Orthorhombic CsGdMo2O8 from first principles

The starting structure is Materials Project mp-1191993.

VASP relaxed the atoms and the lattice in PBE+U, with PBE PAW potentials (O, Mo_pv, Cs_sv, Gd), a 520 eV cutoff, Gaussian smearing of 0.05 eV, U = 4.38 eV on Mo d, U = 6 eV on Gd f and 3×5×3 k-points along the computed cell's own vectors. The spins are collinear and spin–orbit coupling is left out, so no moment has an orbital part. An atom's moment is the part within a sphere round it, so the atoms' moments needn't add up to the cell's. In a test, a search of spin orders like the one below ended with antiparallel spins for three in four known antiferromagnets, and with parallel ones for seven in eight ferromagnets.

Computing times, on virtual CPUs of a shared Intel Xeon server
Method | k-points | Work | Runs | Total CPU time
PBE+U (VASP) | 3×5×3 | 1 cell of 24 atoms, relaxed | 3 | 7.5 h
A total includes any relaxation, mostly from another method's geometry, and further runs for band edges, spin states, other properties or references, whose cells and meshes can differ.

The PBE+U formation energy is against the pure elements, each relaxed by the same method but with no U on Mo. It includes the fitted corrections of Wang et al. (2021) that the Materials Project uses: −0.687 eV for each O and −3.202 eV for each Mo. In a test on known compounds, such values lay typically 0.05 eV per atom from measured enthalpies, and over 0.18 in one case of ten. It doesn't show whether the crystal is stable against other compounds.

The crystal is orthorhombic (Pccm). Its 24-atom cell in fractional coordinates:
a, b, c = 9.736, 5.115, 8.291 Å; α, β, γ = 90°, 90°, 90°
O 0.0689 0.2525 0.5
O 0.9311 0.2525 0
O 0.9311 0.7475 0.5
O 0.0689 0.7475 0
O 0.1849 0.7367 0.3294
O 0.8151 0.7367 0.1706
O 0.8151 0.2633 0.6706
O 0.1849 0.2633 0.8294
O 0.3568 0.3904 0.5
O 0.6432 0.3904 0
O 0.6432 0.6096 0.5
O 0.3568 0.6096 0
O 0.1849 0.7367 0.6706
O 0.8151 0.7367 0.8294
O 0.8151 0.2633 0.3294
O 0.1849 0.2633 0.1706
Mo 0.1943 0.5239 0.5
Mo 0.8057 0.5239 0
Mo 0.8057 0.4761 0.5
Mo 0.1943 0.4761 0
Cs 0.5 0 0.75
Cs 0.5 0 0.25
Gd 0 0 0.75
Gd 0 0 0.25

Spin moments in μB, in the same order of atoms:
PBE+U: −0.01 −0.01 −0.01 −0.01 −0.01 −0.01 −0.01 −0.01 0.00 0.00 0.00 0.00 −0.01 −0.01 −0.01 −0.01 0.00 0.00 0.00 0.00 0.00 0.00 6.84 6.84

Property | Method and value
Net spin moment of the 24-atom cell | PBE+U gives 14.00 μB
Formation energy | PBE+U gives −2.596 eV/atom
Volume | PBE+U gives 17.20 Å³ per atom

In PBE+U the state given has parallel spins, and a gap at the computed k-points. Its spins started with sizes of 1 μB on Mo and 7 μB on Gd. The crystal was first relaxed from a start with parallel spins, and one other pattern of signs was then tried at that geometry. The first state is the one given. The other had antiparallel spins that cancel, and lay within 1 meV per atom of Gd of it, above or below. So small a difference leaves the true order open. The relaxation kept the symmetry of the atoms and their starting spins. Any distortions of under 0.02 Å were then averaged out. The crystal started in the space group P2/c and ended in Pccm.